Relaxed structures: Fe2Ni

Films of Fe2Ni with (001) faces were cut to different thicknesses. Each has the bulk's composition, and bare surfaces. The in-plane lattice was held at the bulk's, and all atoms relaxed.

The (001) surface of Fe2Ni (Cmcm), 3.4 Å film, spin-polarized, relaxed in PBEsol (VASP):
6
Lattice="3.5358 0 0 -1.7679 5.4407 0 0 0 14.7001" pbc="T T F"
Fe 0 2.554 6.544
Fe 1.768 4.676 6.465
Ni 1.768 0.945 6.662
Ni 0 4.496 8.038
Fe 0 0.765 8.235
Fe 1.768 2.887 8.156

The (001) surface of Fe2Ni (Cmcm), 5.1 Å film, spin-polarized, relaxed in PBEsol (VASP):
9
Lattice="3.5358 0 0 -1.7679 5.4407 0 0 0 16.4002" pbc="T T F"
Fe 0 2.658 6.544
Fe 1.768 4.606 6.477
Ni 1.768 0.907 6.579
Fe 0 0.846 8.2
Fe 1.768 2.763 8.2
Ni 0 4.525 8.2
Ni 1.768 0.907 9.821
Fe 0 2.658 9.856
Fe 1.768 4.606 9.923

The (001) surface of Fe2Ni (Cmcm), 6.8 Å film, spin-polarized, relaxed in PBEsol (VASP):
12
Lattice="3.5358 0 0 -1.7679 5.4407 0 0 0 18.1003" pbc="T T F"
Fe 0 2.648 6.543
Fe 1.768 4.599 6.481
Ni 1.768 0.896 6.556
Fe 0 0.862 8.189
Fe 1.768 2.751 8.209
Ni 0 4.542 8.176
Ni 1.768 0.899 9.924
Fe 0 2.69 9.891
Fe 1.768 4.578 9.911
Ni 0 4.545 11.544
Fe 0 0.842 11.62
Fe 1.768 2.793 11.557

The (001) surface of Fe2Ni (Cmcm), 8.5 Å film, spin-polarized, relaxed in PBEsol (VASP):
15
Lattice="3.5358 0 0 -1.7679 5.4407 0 0 0 19.8004" pbc="T T F"
Fe 0 2.646 6.534
Fe 1.768 4.608 6.481
Ni 1.768 0.908 6.555
Fe 0 0.867 8.192
Fe 1.768 2.754 8.212
Ni 0 4.542 8.165
Ni 1.768 0.878 9.9
Fe 0 2.7 9.9
Fe 1.768 4.572 9.9
Fe 0 0.867 11.609
Fe 1.768 2.754 11.588
Ni 0 4.542 11.635
Ni 1.768 0.908 13.246
Fe 0 2.646 13.267
Fe 1.768 4.608 13.319
